Relaxed structures: Sc3AsS2

In Sc3AsS2, one As atom in 5 was replaced by P or Ge. All runs used one cell of 30 atoms, in which the atoms and the lattice relaxed.

P substituting for As in Sc3AsS2 (C2/m), 1 in 5, relaxed in r2SCAN:
{"group": "C2/m", "cell": {"a": 12.43, "b": 11.221, "c": 9.169, "beta": 119.52}, "sites": [["As", "4i", 0.1019, 0, 0.903], ["As", "4i", 0.2003, 0.5, 0.3003], ["P", "2d", 0, 0.5, 0.5], ["S", "4h", 0, 0.1662, 0.5], ["S", "8j", 0.1, 0.3336, 0.9], ["S", "8j", 0.199, 0.1675, 0.3006], ["Sc", "2b", 0, 0.5, 0], ["Sc", "4g", 0, 0.1682, 0], ["Sc", "4i", 0.0995, 0, 0.3992], ["Sc", "4i", 0.1945, 0.5, 0.7922], ["Sc", "8j", 0.0971, 0.3365, 0.4033], ["Sc", "8j", 0.1995, 0.1684, 0.7994]]}

P substituting for As in Sc3AsS2 (C2/m), 1 in 5, relaxed in PBEsol:
{"group": "C2/m", "cell": {"a": 12.281, "b": 11.073, "c": 9.06, "beta": 119.51}, "sites": [["As", "4i", 0.102, 0, 0.9033], ["As", "4i", 0.2005, 0.5, 0.3003], ["P", "2d", 0, 0.5, 0.5], ["S", "4h", 0, 0.1656, 0.5], ["S", "8j", 0.1001, 0.3345, 0.9001], ["S", "8j", 0.1989, 0.1669, 0.3007], ["Sc", "2b", 0, 0.5, 0], ["Sc", "4g", 0, 0.1704, 0], ["Sc", "4i", 0.0993, 0, 0.399], ["Sc", "4i", 0.1949, 0.5, 0.7922], ["Sc", "8j", 0.0973, 0.3344, 0.4031], ["Sc", "8j", 0.1994, 0.1705, 0.7993]]}

P substituting for As in Sc3AsS2 (C2/m), 1 in 5, relaxed in HSE06:
{"group": "C2/m", "cell": {"a": 12.393, "b": 11.179, "c": 9.133, "beta": 119.54}, "sites": [["As", "4i", 0.1023, 0, 0.9035], ["As", "4i", 0.2004, 0.5, 0.3002], ["P", "2d", 0, 0.5, 0.5], ["S", "4h", 0, 0.166, 0.5], ["S", "8j", 0.1001, 0.3334, 0.9005], ["S", "8j", 0.1986, 0.1677, 0.3005], ["Sc", "2b", 0, 0.5, 0], ["Sc", "4g", 0, 0.1683, 0], ["Sc", "4i", 0.0995, 0, 0.3992], ["Sc", "4i", 0.1934, 0.5, 0.7908], ["Sc", "8j", 0.0967, 0.3371, 0.404], ["Sc", "8j", 0.1988, 0.1688, 0.7985]]}

Ge substituting for As in Sc3AsS2 (C2/m), 1 in 5, relaxed in r2SCAN:
{"group": "C2/m", "cell": {"a": 12.464, "b": 11.24, "c": 9.196, "beta": 119.48}, "sites": [["As", "4i", 0.1004, 0, 0.9006], ["As", "4i", 0.2001, 0.5, 0.2999], ["Ge", "2d", 0, 0.5, 0.5], ["S", "4h", 0, 0.1658, 0.5], ["S", "8j", 0.1003, 0.3333, 0.9008], ["S", "8j", 0.1994, 0.1667, 0.2998], ["Sc", "2b", 0, 0.5, 0], ["Sc", "4g", 0, 0.1684, 0], ["Sc", "4i", 0.0999, 0, 0.4], ["Sc", "4i", 0.1983, 0.5, 0.798], ["Sc", "8j", 0.099, 0.3327, 0.4009], ["Sc", "8j", 0.1998, 0.1684, 0.7998]]}

Ge substituting for As in Sc3AsS2 (C2/m), 1 in 5, relaxed in PBEsol:
{"group": "C2/m", "cell": {"a": 12.313, "b": 11.095, "c": 9.085, "beta": 119.47}, "sites": [["As", "4i", 0.1003, 0, 0.9005], ["As", "4i", 0.2, 0.5, 0.2999], ["Ge", "2d", 0, 0.5, 0.5], ["S", "4h", 0, 0.1653, 0.5], ["S", "8j", 0.1003, 0.3341, 0.9006], ["S", "8j", 0.1995, 0.1659, 0.2999], ["Sc", "2b", 0, 0.5, 0], ["Sc", "4g", 0, 0.1705, 0], ["Sc", "4i", 0.0999, 0, 0.4001], ["Sc", "4i", 0.1989, 0.5, 0.7987], ["Sc", "8j", 0.0993, 0.3303, 0.4006], ["Sc", "8j", 0.2, 0.1703, 0.7998]]}

Ge substituting for As in Sc3AsS2 (C2/m), 1 in 5, relaxed in HSE06:
{"group": "C2/m", "cell": {"a": 12.43, "b": 11.193, "c": 9.165, "beta": 119.5}, "sites": [["As", "4i", 0.1004, 0, 0.9007], ["As", "4i", 0.2001, 0.5, 0.2999], ["Ge", "2d", 0, 0.5, 0.5], ["S", "4h", 0, 0.1657, 0.5], ["S", "8j", 0.1003, 0.3333, 0.901], ["S", "8j", 0.1993, 0.1668, 0.2998], ["Sc", "2b", 0, 0.5, 0], ["Sc", "4g", 0, 0.1687, 0], ["Sc", "4i", 0.0998, 0, 0.4001], ["Sc", "4i", 0.1983, 0.5, 0.7981], ["Sc", "8j", 0.099, 0.3324, 0.4009], ["Sc", "8j", 0.1996, 0.1688, 0.7997]]}

Ge substituting for As in Sc3AsS2 (C2/m), 1 in 5, relaxed in HISS:
{"group": "C2/m", "cell": {"a": 12.415, "b": 11.185, "c": 9.155, "beta": 119.52}, "sites": [["As", "4i", 0.1005, 0, 0.9008], ["As", "4i", 0.2002, 0.5, 0.2999], ["Ge", "2d", 0, 0.5, 0.5], ["S", "4h", 0, 0.166, 0.5], ["S", "8j", 0.1003, 0.333, 0.9011], ["S", "8j", 0.1991, 0.1672, 0.2998], ["Sc", "2b", 0, 0.5, 0], ["Sc", "4g", 0, 0.168, 0], ["Sc", "4i", 0.0998, 0, 0.4], ["Sc", "4i", 0.1981, 0.5, 0.7978], ["Sc", "8j", 0.0989, 0.3333, 0.401], ["Sc", "8j", 0.1995, 0.1681, 0.7996]]}
